Relaxed structures: TiPtSe3Te

The amount of As in a sheet of TiPtSe3Te was varied, by putting it in place of one Te atom in cells of 48 and 24 atoms. In each cell the atoms and the in-plane lattice relaxed.

A sheet of TiPtSe3Te, relaxed in r2SCAN:
6
Lattice="3.6802 0 0 0 6.1589 0 0 0 16.3976" pbc="T T F"
Se 0 4.042 6.524
Se 1.84 0.96 7.014
Ti 1.84 3.405 8.093
Pt 0 5.991 8.291
Te 0 2.049 9.767
Se 1.84 5.109 9.833

As substituting for Te in a sheet of TiPtSe3Te, 12.5% As, relaxed in PBEsol:
48
Lattice="-7.1355 12.0922 0 -7.1355 -12.0922 0 0 0 16.3976" pbc="T T F"
Se -7.135 -8.033 6.402
Se -10.706 -2.062 6.491
Se -7.135 -2.057 6.499
Se -3.565 -2.062 6.491
Se -10.701 3.994 6.489
Se -7.135 3.98 6.521
Se -3.57 3.994 6.489
Se -7.135 9.929 6.456
Se -8.936 -5.067 7.009
Se -5.335 -5.067 7.009
Se -12.504 0.956 6.99
Se -8.922 0.968 7.025
Se -5.349 0.968 7.025
Se -1.767 0.956 6.99
Se -8.916 7.005 7.024
Se -5.355 7.005 7.024
Ti -8.855 -8.728 8.043
Ti -5.416 -8.728 8.043
Ti -12.497 -2.673 8.093
Ti -8.926 -2.662 8.102
Ti -5.345 -2.662 8.102
Ti -1.774 -2.673 8.093
Ti -8.941 3.367 8.115
Ti -5.33 3.367 8.115
Pt -7.135 -6.237 8.277
Pt -10.719 -0.2 8.296
Pt -7.135 -0.2 8.313
Pt -3.552 -0.2 8.296
Pt -10.704 5.84 8.308
Pt -7.135 5.84 8.322
Pt -3.567 5.84 8.308
Pt -7.135 11.873 8.26
As -7.135 -10.112 9.533
Te -10.709 -4.042 9.793
Te -7.135 -4.047 9.784
Te -3.562 -4.042 9.793
Te -10.814 2.01 9.78
Te -7.135 2.01 9.801
Te -3.457 2.01 9.78
Te -7.135 8.052 9.802
Se -8.891 -7.129 9.864
Se -5.38 -7.129 9.864
Se -12.512 -1.034 9.881
Se -8.933 -1.034 9.892
Se -5.338 -1.034 9.892
Se -1.759 -1.034 9.881
Se -8.932 4.993 9.906
Se -5.339 4.993 9.906

As substituting for Te in a sheet of TiPtSe3Te, 25% As, relaxed in PBEsol:
24
Lattice="7.0728 6.0557 0 -7.0728 6.0557 0 0 0 16.3976" pbc="T T F"
Se 0 4.065 6.419
Se -3.535 4.01 6.494
Se 3.535 4.01 6.494
Se 0 9.966 6.489
Se -5.323 7.02 7.009
Se -1.785 7.044 7.018
Se 1.785 7.044 7.018
Se 5.323 7.02 7.009
Ti -1.713 3.375 8.062
Ti 1.713 3.375 8.062
Ti -1.779 9.435 8.118
Ti 1.779 9.435 8.118
Pt -3.55 5.855 8.311
Pt 0 5.866 8.293
Pt 3.55 5.855 8.311
Pt 0 11.898 8.295
As 0 1.973 9.57
Te 0 8.05 9.812
Te -3.638 8.056 9.802
Te 3.638 8.056 9.802
Se -5.321 5.009 9.914
Se -1.758 4.983 9.878
Se 1.758 4.983 9.878
Se 5.321 5.009 9.914

As substituting for Te in a sheet of TiPtSe3Te, 25% As, relaxed in r2SCAN:
24
Lattice="7.1905 6.1857 0 -7.1905 6.1857 0 0 0 16.3976" pbc="T T F"
Se -3.589 4.102 6.53
Se 3.589 4.102 6.53
Se 0 4.155 6.455
Se 0 10.201 6.519
Se -5.407 7.159 6.998
Se -1.813 7.178 7.016
Se 1.813 7.178 7.016
Se 5.407 7.159 6.998
Ti -1.73 3.403 8.067
Ti 1.73 3.403 8.067
Ti -1.808 9.603 8.104
Ti 1.808 9.603 8.104
Pt -3.61 6.024 8.313
Pt 0 6.032 8.301
Pt 3.61 6.024 8.313
Pt 0 12.218 8.301
As 0 2.014 9.593
Se -1.789 5.097 9.839
Se 1.789 5.097 9.839
Te -3.7 8.216 9.818
Te 0 8.215 9.82
Te 3.7 8.216 9.818
Se -5.41 5.121 9.864
Se 5.41 5.121 9.864
